Relaxed structures: Na2CsNbO4

Biaxial strain was applied to Na2CsNbO4 in the (001) plane. Positive strain is tensile. Indices refer to the conventional cell of the ordered crystal (I-42m). The atoms and the rest of the lattice relaxed, so that the only stress is the imposed one.

Na2CsNbO4 (I-42m), relaxed in BLYP+D3(BJ) (our DFT code):
{"group": "I-42m", "cell": {"a": 5.976, "c": 7.883}, "sites": [["Cs", "2a", 0, 0, 0], ["Na", "4d", 0, 0.5, 0.25], ["Nb", "2b", 0, 0, 0.5], ["O", "8i", 0.1791, 0.1791, 0.3606]]}

Na2CsNbO4 (I-42m), relaxed in vdW-DF3-opt2 (Quantum ESPRESSO):
{"group": "I-42m", "cell": {"a": 6.013, "c": 7.921}, "sites": [["Cs", "2a", 0, 0, 0], ["Na", "4d", 0, 0.5, 0.25], ["Nb", "2b", 0, 0, 0.5], ["O", "8i", 0.1778, 0.1778, 0.3619]]}

Na2CsNbO4 (I-42m), relaxed in HISS (our DFT code):
{"group": "I-42m", "cell": {"a": 5.992, "c": 7.963}, "sites": [["Cs", "2a", 0, 0, 0], ["Na", "4d", 0, 0.5, 0.25], ["Nb", "2b", 0, 0, 0.5], ["O", "8i", 0.1757, 0.1757, 0.3647]]}

Na2CsNbO4 (I-42m), relaxed in LDA (SIESTA):
{"group": "I-42m", "cell": {"a": 5.912, "c": 7.681}, "sites": [["Cs", "2a", 0, 0, 0], ["Na", "4d", 0, 0.5, 0.25], ["Nb", "2b", 0, 0, 0.5], ["O", "8i", 0.1796, 0.1796, 0.3582]]}

Na2CsNbO4 (I-42m), -1% biaxial strain in the (001) plane, relaxed in r2SCAN (our DFT code):
{"group": "I-42m", "cell": {"a": 5.948, "c": 8.022}, "sites": [["Cs", "2a", 0, 0, 0], ["Na", "4d", 0, 0.5, 0.25], ["Nb", "2b", 0, 0, 0.5], ["O", "8i", 0.1778, 0.1778, 0.3631]]}

Na2CsNbO4 (I-42m), -1% biaxial strain in the (001) plane, relaxed in PBEsol (VASP):
{"group": "I-42m", "cell": {"a": 5.933, "c": 7.974}, "sites": [["Cs", "2a", 0, 0, 0], ["Na", "4d", 0, 0.5, 0.25], ["Nb", "2b", 0, 0, 0.5], ["O", "8i", 0.1788, 0.1788, 0.3632]]}

Na2CsNbO4 (I-42m), -1% biaxial strain in the (001) plane, relaxed in BLYP+D3(BJ) (our DFT code):
{"group": "I-42m", "cell": {"a": 5.917, "c": 7.959}, "sites": [["Cs", "2a", 0, 0, 0], ["Na", "4d", 0, 0.5, 0.25], ["Nb", "2b", 0, 0, 0.5], ["O", "8i", 0.1801, 0.1801, 0.3612]]}

Na2CsNbO4 (I-42m), -1% biaxial strain in the (001) plane, relaxed in vdW-DF3-opt2 (Quantum ESPRESSO):
{"group": "I-42m", "cell": {"a": 5.952, "c": 8.004}, "sites": [["Cs", "2a", 0, 0, 0], ["Na", "4d", 0, 0.5, 0.25], ["Nb", "2b", 0, 0, 0.5], ["O", "8i", 0.1789, 0.1789, 0.3627]]}

Na2CsNbO4 (I-42m), -1% biaxial strain in the (001) plane, relaxed in r2SCAN+D3(BJ) (our DFT code):
{"group": "I-42m", "cell": {"a": 5.92, "c": 7.935}, "sites": [["Cs", "2a", 0, 0, 0], ["Na", "4d", 0, 0.5, 0.25], ["Nb", "2b", 0, 0, 0.5], ["O", "8i", 0.1785, 0.1785, 0.3617]]}

Na2CsNbO4 (I-42m), -1% biaxial strain in the (001) plane, relaxed in HSE06 (our DFT code):
{"group": "I-42m", "cell": {"a": 5.951, "c": 8.136}, "sites": [["Cs", "2a", 0, 0, 0], ["Na", "4d", 0, 0.5, 0.25], ["Nb", "2b", 0, 0, 0.5], ["O", "8i", 0.1771, 0.1771, 0.3663]]}

Na2CsNbO4 (I-42m), -1% biaxial strain in the (001) plane, relaxed in HISS (our DFT code):
{"group": "I-42m", "cell": {"a": 5.932, "c": 8.05}, "sites": [["Cs", "2a", 0, 0, 0], ["Na", "4d", 0, 0.5, 0.25], ["Nb", "2b", 0, 0, 0.5], ["O", "8i", 0.1768, 0.1768, 0.3656]]}

Na2CsNbO4 (I-42m), -1% biaxial strain in the (001) plane, relaxed in LDA (SIESTA):
{"group": "I-42m", "cell": {"a": 5.853, "c": 7.758}, "sites": [["Cs", "2a", 0, 0, 0], ["Na", "4d", 0, 0.5, 0.25], ["Nb", "2b", 0, 0, 0.5], ["O", "8i", 0.1807, 0.1807, 0.3589]]}

Na2CsNbO4 (I-42m), -2% biaxial strain in the (001) plane, relaxed in r2SCAN (our DFT code):
{"group": "I-42m", "cell": {"a": 5.887, "c": 8.116}, "sites": [["Cs", "2a", 0, 0, 0], ["Na", "4d", 0, 0.5, 0.25], ["Nb", "2b", 0, 0, 0.5], ["O", "8i", 0.1789, 0.1789, 0.3639]]}

Na2CsNbO4 (I-42m), -2% biaxial strain in the (001) plane, relaxed in PBEsol (VASP):
{"group": "I-42m", "cell": {"a": 5.873, "c": 8.077}, "sites": [["Cs", "2a", 0, 0, 0], ["Na", "4d", 0, 0.5, 0.25], ["Nb", "2b", 0, 0, 0.5], ["O", "8i", 0.1799, 0.1799, 0.3642]]}

Na2CsNbO4 (I-42m), -2% biaxial strain in the (001) plane, relaxed in BLYP+D3(BJ) (our DFT code):
{"group": "I-42m", "cell": {"a": 5.857, "c": 8.049}, "sites": [["Cs", "2a", 0, 0, 0], ["Na", "4d", 0, 0.5, 0.25], ["Nb", "2b", 0, 0, 0.5], ["O", "8i", 0.181, 0.181, 0.3619]]}

Na2CsNbO4 (I-42m), -2% biaxial strain in the (001) plane, relaxed in vdW-DF3-opt2 (Quantum ESPRESSO):
{"group": "I-42m", "cell": {"a": 5.892, "c": 8.103}, "sites": [["Cs", "2a", 0, 0, 0], ["Na", "4d", 0, 0.5, 0.25], ["Nb", "2b", 0, 0, 0.5], ["O", "8i", 0.18, 0.18, 0.3636]]}

Na2CsNbO4 (I-42m), -2% biaxial strain in the (001) plane, relaxed in r2SCAN+D3(BJ) (our DFT code):
{"group": "I-42m", "cell": {"a": 5.86, "c": 8.024}, "sites": [["Cs", "2a", 0, 0, 0], ["Na", "4d", 0, 0.5, 0.25], ["Nb", "2b", 0, 0, 0.5], ["O", "8i", 0.1795, 0.1795, 0.3624]]}

Na2CsNbO4 (I-42m), -2% biaxial strain in the (001) plane, relaxed in HSE06 (our DFT code):
{"group": "I-42m", "cell": {"a": 5.891, "c": 8.242}, "sites": [["Cs", "2a", 0, 0, 0], ["Na", "4d", 0, 0.5, 0.25], ["Nb", "2b", 0, 0, 0.5], ["O", "8i", 0.1782, 0.1782, 0.3673]]}

Na2CsNbO4 (I-42m), -2% biaxial strain in the (001) plane, relaxed in HISS (our DFT code):
{"group": "I-42m", "cell": {"a": 5.872, "c": 8.152}, "sites": [["Cs", "2a", 0, 0, 0], ["Na", "4d", 0, 0.5, 0.25], ["Nb", "2b", 0, 0, 0.5], ["O", "8i", 0.1779, 0.1779, 0.3665]]}

Na2CsNbO4 (I-42m), -2% biaxial strain in the (001) plane, relaxed in LDA (SIESTA):
{"group": "I-42m", "cell": {"a": 5.794, "c": 7.848}, "sites": [["Cs", "2a", 0, 0, 0], ["Na", "4d", 0, 0.5, 0.25], ["Nb", "2b", 0, 0, 0.5], ["O", "8i", 0.1817, 0.1817, 0.3597]]}

Na2CsNbO4 (I-42m), -3% biaxial strain in the (001) plane, relaxed in r2SCAN (our DFT code):
{"group": "I-42m", "cell": {"a": 5.827, "c": 8.226}, "sites": [["Cs", "2a", 0, 0, 0], ["Na", "4d", 0, 0.5, 0.25], ["Nb", "2b", 0, 0, 0.5], ["O", "8i", 0.1799, 0.1799, 0.3648]]}

Na2CsNbO4 (I-42m), -3% biaxial strain in the (001) plane, relaxed in PBEsol (VASP):
{"group": "I-42m", "cell": {"a": 5.813, "c": 8.2}, "sites": [["Cs", "2a", 0, 0, 0], ["Na", "4d", 0, 0.5, 0.25], ["Nb", "2b", 0, 0, 0.5], ["O", "8i", 0.1809, 0.1809, 0.3654]]}

Na2CsNbO4 (I-42m), -3% biaxial strain in the (001) plane, relaxed in BLYP+D3(BJ) (our DFT code):
{"group": "I-42m", "cell": {"a": 5.797, "c": 8.155}, "sites": [["Cs", "2a", 0, 0, 0], ["Na", "4d", 0, 0.5, 0.25], ["Nb", "2b", 0, 0, 0.5], ["O", "8i", 0.1819, 0.1819, 0.3627]]}

Na2CsNbO4 (I-42m), -3% biaxial strain in the (001) plane, relaxed in vdW-DF3-opt2 (Quantum ESPRESSO):
{"group": "I-42m", "cell": {"a": 5.832, "c": 8.22}, "sites": [["Cs", "2a", 0, 0, 0], ["Na", "4d", 0, 0.5, 0.25], ["Nb", "2b", 0, 0, 0.5], ["O", "8i", 0.181, 0.181, 0.3647]]}

Na2CsNbO4 (I-42m), -3% biaxial strain in the (001) plane, relaxed in r2SCAN+D3(BJ) (our DFT code):
{"group": "I-42m", "cell": {"a": 5.8, "c": 8.13}, "sites": [["Cs", "2a", 0, 0, 0], ["Na", "4d", 0, 0.5, 0.25], ["Nb", "2b", 0, 0, 0.5], ["O", "8i", 0.1804, 0.1804, 0.3633]]}

Na2CsNbO4 (I-42m), -3% biaxial strain in the (001) plane, relaxed in HSE06 (our DFT code):
{"group": "I-42m", "cell": {"a": 5.831, "c": 8.367}, "sites": [["Cs", "2a", 0, 0, 0], ["Na", "4d", 0, 0.5, 0.25], ["Nb", "2b", 0, 0, 0.5], ["O", "8i", 0.1792, 0.1792, 0.3685]]}

Na2CsNbO4 (I-42m), -3% biaxial strain in the (001) plane, relaxed in HISS (our DFT code):
{"group": "I-42m", "cell": {"a": 5.812, "c": 8.272}, "sites": [["Cs", "2a", 0, 0, 0], ["Na", "4d", 0, 0.5, 0.25], ["Nb", "2b", 0, 0, 0.5], ["O", "8i", 0.179, 0.179, 0.3676]]}

Na2CsNbO4 (I-42m), -3% biaxial strain in the (001) plane, relaxed in LDA (SIESTA):
{"group": "I-42m", "cell": {"a": 5.735, "c": 7.957}, "sites": [["Cs", "2a", 0, 0, 0], ["Na", "4d", 0, 0.5, 0.25], ["Nb", "2b", 0, 0, 0.5], ["O", "8i", 0.1827, 0.1827, 0.3608]]}

Na2CsNbO4 (I-42m), -3% biaxial strain in the (001) plane, other dimensions held, relaxed in r2SCAN (our DFT code):
{"group": "I-42m", "cell": {"a": 5.827, "c": 7.941}, "sites": [["Cs", "2a", 0, 0, 0], ["Na", "4d", 0, 0.5, 0.25], ["Nb", "2b", 0, 0, 0.5], ["O", "8i", 0.1802, 0.1802, 0.361]]}

Na2CsNbO4 (I-42m), -3% biaxial strain in the (001) plane, other dimensions held, relaxed in PBEsol (VASP):
{"group": "I-42m", "cell": {"a": 5.813, "c": 7.888}, "sites": [["Cs", "2a", 0, 0, 0], ["Na", "4d", 0, 0.5, 0.25], ["Nb", "2b", 0, 0, 0.5], ["O", "8i", 0.1812, 0.1812, 0.3611]]}

Na2CsNbO4 (I-42m), -3% biaxial strain in the (001) plane, other dimensions held, relaxed in BLYP+D3(BJ) (our DFT code):
{"group": "I-42m", "cell": {"a": 5.797, "c": 7.883}, "sites": [["Cs", "2a", 0, 0, 0], ["Na", "4d", 0, 0.5, 0.25], ["Nb", "2b", 0, 0, 0.5], ["O", "8i", 0.1823, 0.1823, 0.3592]]}

Na2CsNbO4 (I-42m), -3% biaxial strain in the (001) plane, other dimensions held, relaxed in vdW-DF3-opt2 (Quantum ESPRESSO):
{"group": "I-42m", "cell": {"a": 5.832, "c": 7.922}, "sites": [["Cs", "2a", 0, 0, 0], ["Na", "4d", 0, 0.5, 0.25], ["Nb", "2b", 0, 0, 0.5], ["O", "8i", 0.1813, 0.1813, 0.3607]]}

Na2CsNbO4 (I-42m), -3% biaxial strain in the (001) plane, other dimensions held, relaxed in r2SCAN+D3(BJ) (our DFT code):
{"group": "I-42m", "cell": {"a": 5.8, "c": 7.859}, "sites": [["Cs", "2a", 0, 0, 0], ["Na", "4d", 0, 0.5, 0.25], ["Nb", "2b", 0, 0, 0.5], ["O", "8i", 0.1808, 0.1808, 0.3597]]}

Na2CsNbO4 (I-42m), -3% biaxial strain in the (001) plane, other dimensions held, relaxed in HSE06 (our DFT code):
{"group": "I-42m", "cell": {"a": 5.831, "c": 8.045}, "sites": [["Cs", "2a", 0, 0, 0], ["Na", "4d", 0, 0.5, 0.25], ["Nb", "2b", 0, 0, 0.5], ["O", "8i", 0.1795, 0.1795, 0.3642]]}

Na2CsNbO4 (I-42m), -3% biaxial strain in the (001) plane, other dimensions held, relaxed in HISS (our DFT code):
{"group": "I-42m", "cell": {"a": 5.812, "c": 7.964}, "sites": [["Cs", "2a", 0, 0, 0], ["Na", "4d", 0, 0.5, 0.25], ["Nb", "2b", 0, 0, 0.5], ["O", "8i", 0.1792, 0.1792, 0.3635]]}

Na2CsNbO4 (I-42m), -3% biaxial strain in the (001) plane, other dimensions held, relaxed in LDA (SIESTA):
{"group": "I-42m", "cell": {"a": 5.735, "c": 7.68}, "sites": [["Cs", "2a", 0, 0, 0], ["Na", "4d", 0, 0.5, 0.25], ["Nb", "2b", 0, 0, 0.5], ["O", "8i", 0.183, 0.183, 0.3568]]}
